Computed properties of Ti3TaC3 (Cmcm)

Ti3TaC3 was derived from Ti3VC3 (Cmcm) by replacing V by Ta.

How was it computed?
The geometry is from r2SCAN (our DFT code, 500 eV cutoff) under symmetry constraints. Values from the hybrid HSE06 (our DFT code) and PBEsol (our DFT code) follow a separate relaxation.

Computing times, on virtual CPUs of a shared AMD EPYC server
Method | k-points | One run
r2SCAN (our DFT code) | 5×5×7 | 51 s on 1 CPU
PBEsol (our DFT code) | 5×5×7 | 29 s on 1 CPU
revTPSS (VASP) | 5×5×7 | not given
HISS (our DFT code) | 5×5×7 | 84 s on 4 CPUs
HSE06 (our DFT code) | 5×5×7 | 78 s on 4 CPUs
One run is the wall time to compute the 14-atom cell from scratch, at fixed geometry with those k-points, plus any analysis of its bands, orbitals and charges, which differs between methods.

The formation energy's elemental references include diamond-cubic C. HSE06 tends to make a metal's bands too wide and its moments too large, so a GGA is often nearer to measurement. The density of states is a broadened average over interpolated bands, and can be 20% or more from the value at the Fermi level itself.

What does the calculation predict?
Formation energy (eV/atom): r2SCAN gives −0.905, HSE06 gives −0.901, PBEsol gives −0.817
Volume per atom (Å³): r2SCAN gives 11.62, HSE06 gives 11.46, PBEsol gives 11.37
Bulk modulus (GPa): r2SCAN gives 236, PBEsol gives 239
Density of states within 0.4 eV of E_F (states/eV per atom): r2SCAN gives 0.34, HSE06 gives 0.28, PBEsol gives 0.36

It has no band gap in r2SCAN, and the states at the Fermi level are mainly Ti d and Ta d. It has none in HISS or HSE06 either. The tight-binding model GFN1-xTB disagrees on the volume per atom, giving 10.45 Å³.

What is known of its stability?
At 0 K, PBEsol finds no imaginary vibration at the zone centre.

Where are the atoms?
The crystal is orthorhombic (Cmcm). Its primitive cell in POSCAR format:
Ti3TaC3
1.0
4.3559 -4.315 0
4.3559 4.315 0
0 0 4.3269
C Ti Ta
6 6 2
Direct
0.1281 0.8719 0.75
0.8719 0.1281 0.25
0.6238 0.8754 0.75
0.3762 0.1246 0.25
0.8754 0.6238 0.25
0.1246 0.3762 0.75
0.883 0.117 0.75
0.117 0.883 0.25
0.8866 0.6354 0.75
0.1134 0.3646 0.25
0.6354 0.8866 0.25
0.3646 0.1134 0.75
0.3785 0.6215 0.75
0.6215 0.3785 0.25